Computed properties of SrYCuS3 (P21/m)

The starting structure is a calculated one from the Open Quantum Materials Database.

How was it computed?
r2SCAN: meta-GGA DFT (our DFT code), gave the structure
HSE06: hybrid DFT (our DFT code), relaxed for itself
PBEsol: plane-wave DFT (our DFT code), relaxed for itself

Computing times, on virtual CPUs of a shared Intel Xeon server
Method | k-points | One run
r2SCAN (our DFT code) | 3×6×3 | 1.9 min on 1 CPU
r2SCAN (GPAW) | 3×6×3 | not given
PBEsol (our DFT code) | 3×6×3 | 55 s on 1 CPU
r2SCAN+D3(BJ) (our DFT code) | 3×6×3 | 2.5 min on 1 CPU
HSE06 (our DFT code) | 3×6×3 | 2.8 min on 2 CPUs
HISS (our DFT code) | 2×4×2 | 2.5 min on 1 CPU
One run is the wall time to compute the 12-atom cell from scratch, at fixed geometry with those k-points, plus any analysis of its bands, orbitals and charges, which differs between methods. Semilocal runs correct the energies, forces and stresses of HISS (our DFT code) for a coarse k-mesh, and a single run's time leaves them out.

The formation energy's elemental references include the S8 molecule.

Where are the atoms?
The crystal is monoclinic, P21/m (No. 11), with a = 8.274 Å, b = 3.923 Å, c = 8.629 Å, β = 103.6°. Its sites are S 2e (0.893, 1/4, 0.138), 2e (0.437, 1/4, 0.163), 2e (0.212, 1/4, 0.512); Cu 2e (0.083, 3/4, 0.587); Sr 2e (0.187, 3/4, 0.236); Y 2e (0.328, 1/4, 0.831).

What does the calculation predict?
Band gap (eV): r2SCAN gives 0.97, HSE06 gives 1.75, PBEsol gives 0.64
Formation energy (eV/atom): r2SCAN gives −1.959, HSE06 gives −1.896, PBEsol gives −1.749
Volume per atom (Å³): r2SCAN gives 22.69, HSE06 gives 22.71, PBEsol gives 21.83
Bulk modulus (GPa): PBEsol gives 62
Shear modulus (GPa): PBEsol gives 36
Debye temperature from elasticity (K): PBEsol gives 342

In r2SCAN the gap is direct; the valence edge is mainly S p and Cu d; the conduction edge is mainly Y d.

What has been measured?
A sample of this composition has been made, with a cell that fits Pnma (quoted by Ruseikina et al., 2022).

What is known of its stability?
At 0 K, PBEsol finds no imaginary vibration at the zone centre.